Relaxed structures: TlReS4

In TlReS4, every Tl atom was replaced by Na or Ag. Each began in the structure of TlReS4, and the atoms and the lattice relaxed within its symmetry.

TlReS4 (I41/amd), unstable to distortion according to a learned potential, relaxed in SCAN (VASP):
{"group": "I4_1/amd", "origin": 2, "cell": {"a": 6.61, "c": 16.357}, "sites": [["Re", "4a", 0, 0.25, 0.875], ["S", "16h", 0, 0.0145, 0.1997], ["Tl", "4b", 0, 0.25, 0.375]]}

NaReS4 (I41/amd), unstable to distortion according to a learned potential, relaxed in SCAN (VASP):
{"group": "I4_1/amd", "origin": 2, "cell": {"a": 6.878, "c": 14.026}, "sites": [["Na", "4a", 0, 0.25, 0.875], ["Re", "4b", 0, 0.25, 0.375], ["S", "16h", 0, 0.0052, 0.7113]]}

AgReS4 (I41/amd), unstable to distortion according to a learned potential, relaxed in SCAN (VASP):
{"group": "I4_1/amd", "origin": 2, "cell": {"a": 7.507, "c": 10.872}, "sites": [["Ag", "4b", 0, 0.25, 0.375], ["Re", "4a", 0, 0.25, 0.875], ["S", "16h", 0, 0.0178, 0.7623]]}
